Relaxed structures: Mo2SSe3

In Mo2SSe3, every Mo atom was replaced by Sn or W. Each began in the structure of Mo2SSe3, and the atoms and the lattice relaxed within its symmetry.

Mo2SSe3 (P-3m1), relaxed in optB88-vdW (CP2K):
{"group": "P-3m1", "cell": {"a": 3.317, "c": 26.207}, "sites": [["Mo", "2d", "1/3", "2/3", 0.1276], ["Mo", "2d", "1/3", "2/3", 0.6166], ["S", "2d", "1/3", "2/3", 0.4418], ["Se", "2d", "1/3", "2/3", 0.3182], ["Se", "2d", "1/3", "2/3", 0.8076], ["Se", "2d", "1/3", "2/3", 0.9372]]}

Sn2SSe3 (P-3m1), unstable to distortion according to a learned potential, relaxed in r2SCAN+D3(BJ) (VASP):
{"group": "P-3m1", "cell": {"a": 3.725, "c": 24.497}, "sites": [["S", "2d", "1/3", "2/3", 0.4446], ["Se", "2d", "1/3", "2/3", 0.3101], ["Se", "2d", "1/3", "2/3", 0.8045], ["Se", "2d", "1/3", "2/3", 0.9443], ["Sn", "2d", "1/3", "2/3", 0.1258], ["Sn", "2d", "1/3", "2/3", 0.6193]]}

Sn2SSe3 (P-3m1), unstable to distortion according to a learned potential, relaxed in PBE+D3(BJ) (VASP) (doubtful: it relaxed to a cell whose proportions differ from the given one's by over 8%):
{"group": "P-3m1", "cell": {"a": 3.781, "c": 22.962}, "sites": [["S", "2d", "1/3", "2/3", 0.4453], ["Se", "2d", "1/3", "2/3", 0.2992], ["Se", "2d", "1/3", "2/3", 0.7954], ["Se", "2d", "1/3", "2/3", 0.9478], ["Sn", "2d", "1/3", "2/3", 0.1274], ["Sn", "2d", "1/3", "2/3", 0.6218]]}

W2SSe3 (P-3m1), relaxed in r2SCAN+D3(BJ) (VASP):
{"group": "P-3m1", "cell": {"a": 3.265, "c": 25.819}, "sites": [["S", "2d", "1/3", "2/3", 0.4407], ["Se", "2d", "1/3", "2/3", 0.3166], ["Se", "2d", "1/3", "2/3", 0.8079], ["Se", "2d", "1/3", "2/3", 0.9379], ["W", "2d", "1/3", "2/3", 0.1271], ["W", "2d", "1/3", "2/3", 0.618]]}

W2SSe3 (P-3m1), relaxed in optB88-vdW (CP2K):
{"group": "P-3m1", "cell": {"a": 3.303, "c": 26.31}, "sites": [["S", "2d", "1/3", "2/3", 0.4413], ["Se", "2d", "1/3", "2/3", 0.3182], ["Se", "2d", "1/3", "2/3", 0.8078], ["Se", "2d", "1/3", "2/3", 0.937], ["W", "2d", "1/3", "2/3", 0.1276], ["W", "2d", "1/3", "2/3", 0.6168]]}

Sn2SSe3 (P-3m1), held on the lattice of Mo2SSe3, relaxed in r2SCAN+D3(BJ) (VASP):
{"group": "P-3m1", "cell": {"a": 3.268, "c": 25.681}, "sites": [["S", "2d", "1/3", "2/3", 0.4491], ["Se", "2d", "1/3", "2/3", 0.3102], ["Se", "2d", "1/3", "2/3", 0.7946], ["Se", "2d", "1/3", "2/3", 0.9474], ["Sn", "2d", "1/3", "2/3", 0.1289], ["Sn", "2d", "1/3", "2/3", 0.6146]]}

Sn2SSe3 (P-3m1), held on the lattice of Mo2SSe3, relaxed in PBE+D3(BJ) (VASP):
{"group": "P-3m1", "cell": {"a": 3.244, "c": 25.143}, "sites": [["S", "2d", "1/3", "2/3", 0.4526], ["Se", "2d", "1/3", "2/3", 0.2966], ["Se", "2d", "1/3", "2/3", 0.7829], ["Se", "2d", "1/3", "2/3", 0.9569], ["Sn", "2d", "1/3", "2/3", 0.1283], ["Sn", "2d", "1/3", "2/3", 0.6137]]}
